Relaxed structures: Fe2Ni3Zn

In Fe2Ni3Zn, every Fe atom was replaced by Cr, Mn or Ru. Each began in the structure of Fe2Ni3Zn, and the atoms and the lattice relaxed within its symmetry.

Ru2Ni3Zn (P4/mmm), held on the lattice of Fe2Ni3Zn, relaxed in PBEsol:
{"group": "P4/mmm", "cell": {"a": 2.519, "c": 20.821}, "sites": [["Ni", "1c", 0.5, 0.5, 0], ["Ni", "1d", 0.5, 0.5, 0.5], ["Ni", "2h", 0.5, 0.5, 0.1598], ["Ni", "2h", 0.5, 0.5, 0.3295], ["Ru", "2g", 0, 0, 0.2439], ["Ru", "2g", 0, 0, 0.4149], ["Zn", "2g", 0, 0, 0.0792]]}
